AlInGa4PAs5 (Pmm2)

This crystal was derived from In2Ga4PAs5 (Pmm2; itself made from GaAs by substitution) by replacing 50% of the In by Al in an ordered pattern.

Method
We optimised the atoms and lattice with plane-wave HSE06 in our DFT code, keeping the symmetry. For comparison we relaxed it with r2SCAN (our DFT code) and the machine-learned potential PET-MAD-S 1.6.

Computing times, on virtual CPUs of a shared AMD EPYC server
Method | k-points | One run
HSE06 (our DFT code) | 6×2×5 | 1.8 min on 4 CPUs
r2SCAN (our DFT code) | 6×2×5 | 1.9 min on 1 CPU
r2SCAN+rVV10 (VASP) | 6×2×5 | not given
TASK (VASP) | 6×2×5 | not given
DD-RSH-CAM (our DFT code) | 4×1×3 | 2.6 min on 1 CPU
PET-MAD-S 1.6 | n/a | under 1 s on 1 CPU
One run is the wall time to compute the 12-atom cell from scratch, at fixed geometry with those k-points, plus any analysis of its bands, orbitals and charges, which differs between methods. One run of DD-RSH-CAM (our DFT code) leaves out the run for its permittivity.

The formation energy's elemental references include orthorhombic P.

Structure
The crystal is orthorhombic (Pmm2). Its primitive cell in POSCAR format:
AlInGa4PAs5
1.0
4.0451 0 0
0 12.1239 0
0 0 5.7165
P Ga As Al In
1 4 5 1 1
Direct
0 0.5 0.2193
0 0.3328 0.0019
0 0.6672 0.0019
0.5 0.8362 0.5035
0.5 0.1638 0.5035
0 0.8335 0.2549
0.5 0 0.7565
0 0.1665 0.2549
0.5 0.3263 0.7571
0.5 0.6737 0.7571
0 0 0.0039
0.5 0.5 0.4854

Properties
Method | Band gap (eV) | Formation energy (eV/atom) | Volume per atom (Å³) | Bulk modulus (GPa)
HSE06 | 1.51 | −0.467 | 23.36 | n/a
r2SCAN | 1.18 | −0.470 | 23.23 | n/a
PET-MAD-S 1.6 | n/a | −0.461 | 23.29 | 65

In HSE06 the gap is direct. Local-orbital PBEsol in the program GPAW disagrees on the band gap, giving 0.63 eV. PBEsol in our DFT code disagrees on the band gap, giving 0.65 eV.

Stability
At 0 K, HSE06 finds no imaginary vibration at the zone centre. Its HSE06 energy of mixing from In2Ga4PAs5 and Al2Ga4PAs5 in the Pmm2 structure is +6 meV/atom.